Tetragonal TaCu3Zn2 from first principles

The starting structure is a calculated one from the Alexandria database (agm005778861).

How was it computed?
Structure relaxed by r2SCAN in our DFT code. Relaxed separately: the hybrid HSE06 (our DFT code).

Computing times, on virtual CPUs of a shared AMD EPYC server
Method | k-points | One run
r2SCAN (our DFT code) | 12×12×4 | 29 s on 1 CPU
OFR2 (VASP) | 12×12×4 | not given
r2SCAN+SOC (our DFT code) | 12×12×4 | 75 s on 1 CPU
HSEsol (our DFT code) | 11×11×4 | 32 s on 6 CPUs
HSE06 (our DFT code) | 11×11×4 | 32 s on 6 CPUs
One run is the wall time to compute the 6-atom cell from scratch, at fixed geometry with those k-points, plus any analysis of its bands, orbitals and charges, which differs between methods.

The plasma energy is the unscreened one, from the bands' slopes on the Fermi surface, which was sampled on a fine grid of its own, and not on the k-mesh. It is not the plasmon's energy, which is shifted by transitions between bands. Among metals that have been measured, Drude fits to optical data mostly come within 10% of such values for simple and noble metals. They are up to about 40% lower for transition metals and their compounds, and lower still for strongly correlated ones. The mean over directions is a root mean square, and can be far from the value in any one direction: here the values in the basal plane and along c differ by a factor of up to 1.5. Spin-orbit coupling can matter with Ta: in tests on metals with 5d elements, it lowered the plasma energy by 5% typically and 17% at most. The resistivity is only the part that phonons cause in a perfect, ordered crystal, by the Boltzmann equation with harmonic phonons and no thermal expansion. In tests, half of 74 compounds measured 1.1 to 2 times r2SCAN's value, or 1.2 to 2.1 times PBEsol's, in part from their defects. A quarter measured more, carbides often several times as much, and a few about a third less than was computed. Spin-orbit coupling is left out, and can matter with Ta: in tests with Ta, W, Re, Ir and Pt, leaving it out put the resistivity 4 to 36% low. The mean over directions is the inverse of the mean conductivity, and is near a polycrystal's value. HSE06 tends to make a metal's bands too wide and its moments too large, so a GGA is often nearer to measurement.

Where are the atoms?
The crystal is tetragonal (P4/mmm). Its primitive cell in extended XYZ format, in Å:
6
Lattice="2.8224 0 0 0 2.8224 0 0 0 9.9646" pbc="T T T"
Cu 1.411 1.411 4.982
Cu 1.411 1.411 1.862
Cu 1.411 1.411 8.103
Zn 0 0 3.402
Zn 0 0 6.563
Ta 0 0 0

What does the calculation predict?
Property | Method and value
Formation energy (eV/atom) | r2SCAN gives −0.043, HSE06 gives −0.024
Volume per atom (Å³) | r2SCAN gives 13.23, HSE06 gives 13.65
Resistivity from phonons at 300 K (mean over directions), in μΩ cm | r2SCAN gives 9.9
Drude plasma energy (mean over directions), in eV | r2SCAN gives 6.59

It has no band gap in r2SCAN. It has none in HSEsol or HSE06 either. The machine-learned potential SevenNet-0 has no result, as it relaxes the parent to another structure.

What is known of its stability?
At 0 K, r2SCAN finds no imaginary vibration in a supercell of 300 atoms.